Relaxed structures: WMoSi4

One point defect at a time was put into WMoSi4: Si vacancy (next to 2 Mo, 5 Si and 3 W); W-on-Mo antisite. The perfect cell has 36 atoms. Its lattice was held, and the atoms relaxed.

A neutral Si vacancy (next to 2 Mo, 5 Si and 3 W) in WMoSi4 (C2/m), 36-atom cell, relaxed in PBEsol (VASP):
35
Lattice="-1.7887 4.7972 -5.9252 -1.7887 -4.7972 -5.9252 -8.4503 0 -0.0232" pbc="T T T"
Si -9.619 0 -10.878
Si -2.979 -1.591 -9.861
Si -2.979 1.591 -9.861
Si -7.24 0 -9.834
Mo -9.03 -1.643 -8.964
Mo -9.03 1.643 -8.964
Mo -4.771 0 -8.899
Si -10.699 0 -7.876
Si -6.67 -1.509 -7.843
Si -6.67 1.509 -7.843
Si -8.435 -3.138 -6.947
Si -4.185 -1.593 -6.944
Si -4.185 1.593 -6.944
Si -8.435 3.138 -6.947
W -6.007 -3.21 -5.938
W -1.818 -1.636 -5.905
W -5.952 0 -5.901
W -1.818 1.636 -5.905
W -6.007 3.21 -5.938
Si -7.832 -1.537 -5.013
Si -7.832 1.537 -5.013
Si -3.6 -3.192 -4.932
Si -3.599 0 -4.937
Si -3.6 3.192 -4.932
Si -9.648 0 -4.025
Si -5.422 -1.611 -3.944
Si -5.422 1.611 -3.944
Mo -3.017 -1.603 -2.958
Mo -7.233 0 -2.968
Mo -3.017 1.603 -2.958
Si -9.036 -1.601 -2.014
Si -4.818 0 -1.985
Si -9.036 1.601 -2.014
Si -2.409 0 -1.008
W -8.452 0 -0.034
